Relaxed structures: MgCd4Zn3S8

A uniaxial stress strained MgCd4Zn3S8 along [0001]. Positive strain is tensile. Indices refer to the conventional cell of the ordered crystal (P3m1). The atoms and the rest of the lattice relaxed, so that the only stress is the imposed one.

MgCd4Zn3S8 (P3m1), relaxed in PBEsol (VASP):
{"group": "P3m1", "cell": {"a": 3.972, "c": 26.197}, "sites": [["Cd", "1a", 0, 0, 0.0023], ["Cd", "1b", "1/3", "2/3", 0.1353], ["Cd", "1c", "2/3", "1/3", 0.6217], ["Cd", "1c", "2/3", "1/3", 0.8693], ["Mg", "1b", "1/3", "2/3", 0.377], ["S", "1a", 0, 0, 0.098], ["S", "1a", 0, 0, 0.5848], ["S", "1b", "1/3", "2/3", 0.2315], ["S", "1b", "1/3", "2/3", 0.4703], ["S", "1b", "1/3", "2/3", 0.8325], ["S", "1c", "2/3", "1/3", 0.3464], ["S", "1c", "2/3", "1/3", 0.7179], ["S", "1c", "2/3", "1/3", 0.9651], ["Zn", "1a", 0, 0, 0.4965], ["Zn", "1b", "1/3", "2/3", 0.7439], ["Zn", "1c", "2/3", "1/3", 0.2579]]}

MgCd4Zn3S8 (P3m1), -1.6% uniaxial strain along [0001], relaxed in r2SCAN (VASP):
{"group": "P3m1", "cell": {"a": 4.017, "c": 25.971}, "sites": [["Cd", "1a", 0, 0, 0.0019], ["Cd", "1b", "1/3", "2/3", 0.1354], ["Cd", "1c", "2/3", "1/3", 0.6205], ["Cd", "1c", "2/3", "1/3", 0.8685], ["Mg", "1b", "1/3", "2/3", 0.3765], ["S", "1a", 0, 0, 0.0989], ["S", "1a", 0, 0, 0.5845], ["S", "1b", "1/3", "2/3", 0.2328], ["S", "1b", "1/3", "2/3", 0.47], ["S", "1b", "1/3", "2/3", 0.8325], ["S", "1c", "2/3", "1/3", 0.3481], ["S", "1c", "2/3", "1/3", 0.7179], ["S", "1c", "2/3", "1/3", 0.9654], ["Zn", "1a", 0, 0, 0.4955], ["Zn", "1b", "1/3", "2/3", 0.7433], ["Zn", "1c", "2/3", "1/3", 0.2589]]}

MgCd4Zn3S8 (P3m1), -1.6% uniaxial strain along [0001], relaxed in PBEsol (VASP):
{"group": "P3m1", "cell": {"a": 3.993, "c": 25.777}, "sites": [["Cd", "1a", 0, 0, 0.0017], ["Cd", "1b", "1/3", "2/3", 0.1348], ["Cd", "1c", "2/3", "1/3", 0.6209], ["Cd", "1c", "2/3", "1/3", 0.8688], ["Mg", "1b", "1/3", "2/3", 0.3764], ["S", "1a", 0, 0, 0.0986], ["S", "1a", 0, 0, 0.5852], ["S", "1b", "1/3", "2/3", 0.2322], ["S", "1b", "1/3", "2/3", 0.4707], ["S", "1b", "1/3", "2/3", 0.833], ["S", "1c", "2/3", "1/3", 0.3473], ["S", "1c", "2/3", "1/3", 0.7183], ["S", "1c", "2/3", "1/3", 0.9656], ["Zn", "1a", 0, 0, 0.4958], ["Zn", "1b", "1/3", "2/3", 0.7434], ["Zn", "1c", "2/3", "1/3", 0.2577]]}

MgCd4Zn3S8 (P3m1), -0.8% uniaxial strain along [0001], relaxed in r2SCAN (VASP):
{"group": "P3m1", "cell": {"a": 4.006, "c": 26.182}, "sites": [["Cd", "1a", 0, 0, 0.0022], ["Cd", "1b", "1/3", "2/3", 0.1358], ["Cd", "1c", "2/3", "1/3", 0.6208], ["Cd", "1c", "2/3", "1/3", 0.8688], ["Mg", "1b", "1/3", "2/3", 0.3767], ["S", "1a", 0, 0, 0.0986], ["S", "1a", 0, 0, 0.5843], ["S", "1b", "1/3", "2/3", 0.2326], ["S", "1b", "1/3", "2/3", 0.4698], ["S", "1b", "1/3", "2/3", 0.8321], ["S", "1c", "2/3", "1/3", 0.3477], ["S", "1c", "2/3", "1/3", 0.7176], ["S", "1c", "2/3", "1/3", 0.9652], ["Zn", "1a", 0, 0, 0.4958], ["Zn", "1b", "1/3", "2/3", 0.7434], ["Zn", "1c", "2/3", "1/3", 0.259]]}

MgCd4Zn3S8 (P3m1), -0.8% uniaxial strain along [0001], relaxed in PBEsol (VASP):
{"group": "P3m1", "cell": {"a": 3.982, "c": 25.987}, "sites": [["Cd", "1a", 0, 0, 0.002], ["Cd", "1b", "1/3", "2/3", 0.1351], ["Cd", "1c", "2/3", "1/3", 0.6213], ["Cd", "1c", "2/3", "1/3", 0.869], ["Mg", "1b", "1/3", "2/3", 0.3767], ["S", "1a", 0, 0, 0.0983], ["S", "1a", 0, 0, 0.585], ["S", "1b", "1/3", "2/3", 0.2318], ["S", "1b", "1/3", "2/3", 0.4705], ["S", "1b", "1/3", "2/3", 0.8327], ["S", "1c", "2/3", "1/3", 0.3468], ["S", "1c", "2/3", "1/3", 0.7181], ["S", "1c", "2/3", "1/3", 0.9653], ["Zn", "1a", 0, 0, 0.4962], ["Zn", "1b", "1/3", "2/3", 0.7436], ["Zn", "1c", "2/3", "1/3", 0.2578]]}

MgCd4Zn3S8 (P3m1), +0.8% uniaxial strain along [0001], relaxed in r2SCAN (VASP):
{"group": "P3m1", "cell": {"a": 3.987, "c": 26.605}, "sites": [["Cd", "1a", 0, 0, 0.0028], ["Cd", "1b", "1/3", "2/3", 0.1364], ["Cd", "1c", "2/3", "1/3", 0.6214], ["Cd", "1c", "2/3", "1/3", 0.8693], ["Mg", "1b", "1/3", "2/3", 0.3772], ["S", "1a", 0, 0, 0.0982], ["S", "1a", 0, 0, 0.5837], ["S", "1b", "1/3", "2/3", 0.2321], ["S", "1b", "1/3", "2/3", 0.4694], ["S", "1b", "1/3", "2/3", 0.8316], ["S", "1c", "2/3", "1/3", 0.347], ["S", "1c", "2/3", "1/3", 0.7171], ["S", "1c", "2/3", "1/3", 0.9647], ["Zn", "1a", 0, 0, 0.4962], ["Zn", "1b", "1/3", "2/3", 0.7438], ["Zn", "1c", "2/3", "1/3", 0.2593]]}

MgCd4Zn3S8 (P3m1), +0.8% uniaxial strain along [0001], relaxed in PBEsol (VASP):
{"group": "P3m1", "cell": {"a": 3.962, "c": 26.406}, "sites": [["Cd", "1a", 0, 0, 0.0025], ["Cd", "1b", "1/3", "2/3", 0.1355], ["Cd", "1c", "2/3", "1/3", 0.622], ["Cd", "1c", "2/3", "1/3", 0.8696], ["Mg", "1b", "1/3", "2/3", 0.3772], ["S", "1a", 0, 0, 0.0977], ["S", "1a", 0, 0, 0.5846], ["S", "1b", "1/3", "2/3", 0.2311], ["S", "1b", "1/3", "2/3", 0.4702], ["S", "1b", "1/3", "2/3", 0.8322], ["S", "1c", "2/3", "1/3", 0.346], ["S", "1c", "2/3", "1/3", 0.7176], ["S", "1c", "2/3", "1/3", 0.9648], ["Zn", "1a", 0, 0, 0.4969], ["Zn", "1b", "1/3", "2/3", 0.7442], ["Zn", "1c", "2/3", "1/3", 0.2581]]}

MgCd4Zn3S8 (P3m1), +1.6% uniaxial strain along [0001], relaxed in r2SCAN (VASP):
{"group": "P3m1", "cell": {"a": 3.977, "c": 26.816}, "sites": [["Cd", "1a", 0, 0, 0.0031], ["Cd", "1b", "1/3", "2/3", 0.1366], ["Cd", "1c", "2/3", "1/3", 0.6217], ["Cd", "1c", "2/3", "1/3", 0.8697], ["Mg", "1b", "1/3", "2/3", 0.3774], ["S", "1a", 0, 0, 0.0979], ["S", "1a", 0, 0, 0.5835], ["S", "1b", "1/3", "2/3", 0.2318], ["S", "1b", "1/3", "2/3", 0.4691], ["S", "1b", "1/3", "2/3", 0.8315], ["S", "1c", "2/3", "1/3", 0.3466], ["S", "1c", "2/3", "1/3", 0.717], ["S", "1c", "2/3", "1/3", 0.9645], ["Zn", "1a", 0, 0, 0.4965], ["Zn", "1b", "1/3", "2/3", 0.7442], ["Zn", "1c", "2/3", "1/3", 0.2594]]}

MgCd4Zn3S8 (P3m1), +1.6% uniaxial strain along [0001], relaxed in PBEsol (VASP):
{"group": "P3m1", "cell": {"a": 3.952, "c": 26.616}, "sites": [["Cd", "1a", 0, 0, 0.0027], ["Cd", "1b", "1/3", "2/3", 0.1357], ["Cd", "1c", "2/3", "1/3", 0.6224], ["Cd", "1c", "2/3", "1/3", 0.8699], ["Mg", "1b", "1/3", "2/3", 0.3774], ["S", "1a", 0, 0, 0.0974], ["S", "1a", 0, 0, 0.5845], ["S", "1b", "1/3", "2/3", 0.2308], ["S", "1b", "1/3", "2/3", 0.47], ["S", "1b", "1/3", "2/3", 0.832], ["S", "1c", "2/3", "1/3", 0.3457], ["S", "1c", "2/3", "1/3", 0.7175], ["S", "1c", "2/3", "1/3", 0.9645], ["Zn", "1a", 0, 0, 0.4972], ["Zn", "1b", "1/3", "2/3", 0.7445], ["Zn", "1c", "2/3", "1/3", 0.2582]]}

MgCd4Zn3S8 (P3m1), +1.6% uniaxial strain along [0001], other dimensions held, relaxed in r2SCAN (VASP):
{"group": "P3m1", "cell": {"a": 3.997, "c": 26.816}, "sites": [["Cd", "1a", 0, 0, 0.0029], ["Cd", "1b", "1/3", "2/3", 0.1363], ["Cd", "1c", "2/3", "1/3", 0.6216], ["Cd", "1c", "2/3", "1/3", 0.8695], ["Mg", "1b", "1/3", "2/3", 0.3772], ["S", "1a", 0, 0, 0.098], ["S", "1a", 0, 0, 0.5837], ["S", "1b", "1/3", "2/3", 0.2318], ["S", "1b", "1/3", "2/3", 0.4692], ["S", "1b", "1/3", "2/3", 0.8317], ["S", "1c", "2/3", "1/3", 0.3467], ["S", "1c", "2/3", "1/3", 0.7171], ["S", "1c", "2/3", "1/3", 0.9647], ["Zn", "1a", 0, 0, 0.4965], ["Zn", "1b", "1/3", "2/3", 0.7443], ["Zn", "1c", "2/3", "1/3", 0.2593]]}

MgCd4Zn3S8 (P3m1), +1.6% uniaxial strain along [0001], other dimensions held, relaxed in PBEsol (VASP):
{"group": "P3m1", "cell": {"a": 3.972, "c": 26.616}, "sites": [["Cd", "1a", 0, 0, 0.0025], ["Cd", "1b", "1/3", "2/3", 0.1355], ["Cd", "1c", "2/3", "1/3", 0.6222], ["Cd", "1c", "2/3", "1/3", 0.8697], ["Mg", "1b", "1/3", "2/3", 0.3773], ["S", "1a", 0, 0, 0.0975], ["S", "1a", 0, 0, 0.5847], ["S", "1b", "1/3", "2/3", 0.2308], ["S", "1b", "1/3", "2/3", 0.4701], ["S", "1b", "1/3", "2/3", 0.8322], ["S", "1c", "2/3", "1/3", 0.3458], ["S", "1c", "2/3", "1/3", 0.7176], ["S", "1c", "2/3", "1/3", 0.9647], ["Zn", "1a", 0, 0, 0.4972], ["Zn", "1b", "1/3", "2/3", 0.7445], ["Zn", "1c", "2/3", "1/3", 0.2581]]}
